Relaxed structures: Al2PAs

In Al2PAs, one P atom in 8 was replaced by O, Ge or Te. All runs used one cell of 32 atoms, in which the atoms and the lattice relaxed.

O substituting for P in Al2PAs (P-4m2), 1 in 8, spin-polarized, relaxed in PBE (VASP):
{"group": "I-42m", "cell": {"a": 11.127, "c": 11.074}, "sites": [["Al", "8i", 0.1114, 0.1114, 0.8961], ["Al", "8i", 0.1267, 0.1267, 0.379], ["Al", "16j", 0.1253, 0.3726, 0.6224], ["As", "16j", 0.001, 0.2448, 0.7556], ["O", "2a", 0, 0, 0], ["P", "2b", 0, 0, 0.5], ["P", "4c", 0, 0.5, 0], ["P", "8i", 0.2462, 0.2462, 0.9995]]}

Ge substituting for P in Al2PAs (P-4m2), 1 in 8, relaxed in PBE (VASP):
{"group": "I-42m", "cell": {"a": 11.281, "c": 11.26}, "sites": [["Al", "8i", 0.1236, 0.1236, 0.3789], ["Al", "8i", 0.1289, 0.1289, 0.8785], ["Al", "16j", 0.1245, 0.3749, 0.1196], ["As", "16j", 0.0002, 0.2512, 0.7494], ["Ge", "2a", 0, 0, 0], ["P", "2b", 0, 0, 0.5], ["P", "4c", 0, 0.5, 0], ["P", "8i", 0.2474, 0.2474, 0.5]]}
